Relaxed structures: TaRuCoAl

In TaRuCoAl, one Al atom in 8 was replaced by Si, Zn or Ga. All runs used one cell of 32 atoms, in which the atoms and the lattice relaxed.

TaRuCoAl (F-43m), spin-polarized, relaxed in r2SCAN:
{"group": "F-43m", "cell": {"a": 6.06}, "sites": [["Al", "4b", 0, 0, 0.5], ["Co", "4d", 0.25, 0.25, 0.75], ["Ru", "4c", 0.25, 0.25, 0.25], ["Ta", "4a", 0, 0, 0]]}

TaRuCoAl (F-43m), spin-polarized, relaxed in r2SCAN+rVV10:
{"group": "F-43m", "cell": {"a": 6.045}, "sites": [["Al", "4b", 0, 0, 0.5], ["Co", "4d", 0.25, 0.25, 0.75], ["Ru", "4c", 0.25, 0.25, 0.25], ["Ta", "4a", 0, 0, 0]]}

Si substituting for Al in TaRuCoAl (F-43m), 1 in 8, spin-polarized, relaxed in r2SCAN:
{"group": "F-43m", "cell": {"a": 12.108}, "sites": [["Al", "4c", 0.25, 0.25, 0.25], ["Al", "24f", 0, 0, 0.2497], ["Co", "16e", 0.1245, 0.1245, 0.1245], ["Co", "16e", 0.126, 0.126, 0.626], ["Ru", "16e", 0.1249, 0.1249, 0.3751], ["Ru", "16e", 0.1265, 0.1265, 0.8735], ["Si", "4d", 0.25, 0.25, 0.75], ["Ta", "4a", 0, 0, 0], ["Ta", "4b", 0, 0, 0.5], ["Ta", "24g", 0.0001, 0.25, 0.25]]}

Si substituting for Al in TaRuCoAl (F-43m), 1 in 8, spin-polarized, relaxed in PBEsol:
{"group": "F-43m", "cell": {"a": 12.038}, "sites": [["Al", "4c", 0.25, 0.25, 0.25], ["Al", "24f", 0, 0, 0.2499], ["Co", "16e", 0.1244, 0.1244, 0.1244], ["Co", "16e", 0.1263, 0.1263, 0.6263], ["Ru", "16e", 0.125, 0.125, 0.375], ["Ru", "16e", 0.1264, 0.1264, 0.8736], ["Si", "4d", 0.25, 0.25, 0.75], ["Ta", "4a", 0, 0, 0], ["Ta", "4b", 0, 0, 0.5], ["Ta", "24g", 0.0001, 0.25, 0.25]]}

Si substituting for Al in TaRuCoAl (F-43m), 1 in 8, spin-polarized, relaxed in r2SCAN+rVV10:
{"group": "F-43m", "cell": {"a": 12.078}, "sites": [["Al", "4c", 0.25, 0.25, 0.25], ["Al", "24f", 0, 0, 0.2497], ["Co", "16e", 0.1245, 0.1245, 0.1245], ["Co", "16e", 0.126, 0.126, 0.626], ["Ru", "16e", 0.1249, 0.1249, 0.3751], ["Ru", "16e", 0.1265, 0.1265, 0.8735], ["Si", "4d", 0.25, 0.25, 0.75], ["Ta", "4a", 0, 0, 0], ["Ta", "4b", 0, 0, 0.5], ["Ta", "24g", 0.0001, 0.25, 0.25]]}

Si substituting for Al in TaRuCoAl (F-43m), 1 in 8, spin-polarized, relaxed in HSE06:
{"group": "F-43m", "cell": {"a": 12.129}, "sites": [["Al", "4c", 0.25, 0.25, 0.25], ["Al", "24f", 0, 0, 0.2495], ["Co", "16e", 0.1245, 0.1245, 0.1245], ["Co", "16e", 0.1257, 0.1257, 0.6257], ["Ru", "16e", 0.1249, 0.1249, 0.3751], ["Ru", "16e", 0.1266, 0.1266, 0.8734], ["Si", "4d", 0.25, 0.25, 0.75], ["Ta", "4a", 0, 0, 0], ["Ta", "4b", 0, 0, 0.5], ["Ta", "24g", 0, 0.25, 0.75]]}

Zn substituting for Al in TaRuCoAl (F-43m), 1 in 8, spin-polarized, relaxed in r2SCAN:
{"group": "F-43m", "cell": {"a": 12.108}, "sites": [["Al", "4c", 0.25, 0.25, 0.25], ["Al", "24f", 0, 0, 0.2498], ["Co", "16e", 0.1242, 0.1242, 0.6242], ["Co", "16e", 0.1258, 0.1258, 0.1258], ["Ru", "16e", 0.1239, 0.1239, 0.8761], ["Ru", "16e", 0.1251, 0.1251, 0.3749], ["Ta", "4a", 0, 0, 0], ["Ta", "4b", 0, 0, 0.5], ["Ta", "24g", 0.0012, 0.25, 0.75], ["Zn", "4d", 0.25, 0.25, 0.75]]}

Zn substituting for Al in TaRuCoAl (F-43m), 1 in 8, spin-polarized, relaxed in PBEsol:
{"group": "F-43m", "cell": {"a": 12.038}, "sites": [["Al", "4c", 0.25, 0.25, 0.25], ["Al", "24f", 0, 0, 0.2499], ["Co", "16e", 0.1241, 0.1241, 0.6241], ["Co", "16e", 0.1259, 0.1259, 0.1259], ["Ru", "16e", 0.1239, 0.1239, 0.8761], ["Ru", "16e", 0.1252, 0.1252, 0.3748], ["Ta", "4a", 0, 0, 0], ["Ta", "4b", 0, 0, 0.5], ["Ta", "24g", 0.0014, 0.25, 0.75], ["Zn", "4d", 0.25, 0.25, 0.75]]}

Zn substituting for Al in TaRuCoAl (F-43m), 1 in 8, spin-polarized, relaxed in r2SCAN+rVV10:
{"group": "F-43m", "cell": {"a": 12.078}, "sites": [["Al", "4c", 0.25, 0.25, 0.25], ["Al", "24f", 0, 0, 0.2498], ["Co", "16e", 0.1242, 0.1242, 0.6242], ["Co", "16e", 0.1258, 0.1258, 0.1258], ["Ru", "16e", 0.1239, 0.1239, 0.8761], ["Ru", "16e", 0.1251, 0.1251, 0.3749], ["Ta", "4a", 0, 0, 0], ["Ta", "4b", 0, 0, 0.5], ["Ta", "24g", 0.0013, 0.25, 0.75], ["Zn", "4d", 0.25, 0.25, 0.75]]}

Zn substituting for Al in TaRuCoAl (F-43m), 1 in 8, spin-polarized, relaxed in HSE06:
{"group": "F-43m", "cell": {"a": 12.141}, "sites": [["Al", "4c", 0.25, 0.25, 0.25], ["Al", "24f", 0, 0, 0.2497], ["Co", "16e", 0.1242, 0.1242, 0.6242], ["Co", "16e", 0.1257, 0.1257, 0.1257], ["Ru", "16e", 0.1238, 0.1238, 0.8762], ["Ru", "16e", 0.125, 0.125, 0.375], ["Ta", "4a", 0, 0, 0], ["Ta", "4b", 0, 0, 0.5], ["Ta", "24g", 0.0008, 0.25, 0.75], ["Zn", "4d", 0.25, 0.25, 0.75]]}

Ga substituting for Al in TaRuCoAl (F-43m), 1 in 8, spin-polarized, relaxed in r2SCAN:
{"group": "F-43m", "cell": {"a": 12.12}, "sites": [["Al", "4c", 0.25, 0.25, 0.25], ["Al", "24f", 0, 0, 0.2499], ["Co", "16e", 0.1245, 0.1245, 0.6245], ["Co", "16e", 0.1253, 0.1253, 0.1253], ["Ga", "4d", 0.25, 0.25, 0.75], ["Ru", "16e", 0.1244, 0.1244, 0.8756], ["Ru", "16e", 0.1251, 0.1251, 0.3749], ["Ta", "4a", 0, 0, 0], ["Ta", "4b", 0, 0, 0.5], ["Ta", "24g", 0.0003, 0.25, 0.75]]}

Ga substituting for Al in TaRuCoAl (F-43m), 1 in 8, spin-polarized, relaxed in PBEsol:
{"group": "F-43m", "cell": {"a": 12.049}, "sites": [["Al", "4c", 0.25, 0.25, 0.25], ["Al", "24f", 0, 0, 0.25], ["Co", "16e", 0.1245, 0.1245, 0.6245], ["Co", "16e", 0.1254, 0.1254, 0.1254], ["Ga", "4d", 0.25, 0.25, 0.75], ["Ru", "16e", 0.1244, 0.1244, 0.8756], ["Ru", "16e", 0.1252, 0.1252, 0.3748], ["Ta", "4a", 0, 0, 0], ["Ta", "4b", 0, 0, 0.5], ["Ta", "24g", 0.0003, 0.25, 0.75]]}

Ga substituting for Al in TaRuCoAl (F-43m), 1 in 8, spin-polarized, relaxed in r2SCAN+rVV10:
{"group": "F-43m", "cell": {"a": 12.09}, "sites": [["Al", "4c", 0.25, 0.25, 0.25], ["Al", "24f", 0, 0, 0.2499], ["Co", "16e", 0.1245, 0.1245, 0.6245], ["Co", "16e", 0.1253, 0.1253, 0.1253], ["Ga", "4d", 0.25, 0.25, 0.75], ["Ru", "16e", 0.1244, 0.1244, 0.8756], ["Ru", "16e", 0.1251, 0.1251, 0.3749], ["Ta", "4a", 0, 0, 0], ["Ta", "4b", 0, 0, 0.5], ["Ta", "24g", 0.0003, 0.25, 0.75]]}

Ga substituting for Al in TaRuCoAl (F-43m), 1 in 8, spin-polarized, relaxed in HSE06:
{"group": "F-43m", "cell": {"a": 12.147}, "sites": [["Al", "4c", 0.25, 0.25, 0.25], ["Al", "24f", 0, 0, 0.2498], ["Co", "16e", 0.1245, 0.1245, 0.6245], ["Co", "16e", 0.1253, 0.1253, 0.1253], ["Ga", "4d", 0.25, 0.25, 0.75], ["Ru", "16e", 0.1244, 0.1244, 0.8756], ["Ru", "16e", 0.1251, 0.1251, 0.3749], ["Ta", "4a", 0, 0, 0], ["Ta", "4b", 0, 0, 0.5], ["Ta", "24g", 0.0002, 0.25, 0.75]]}
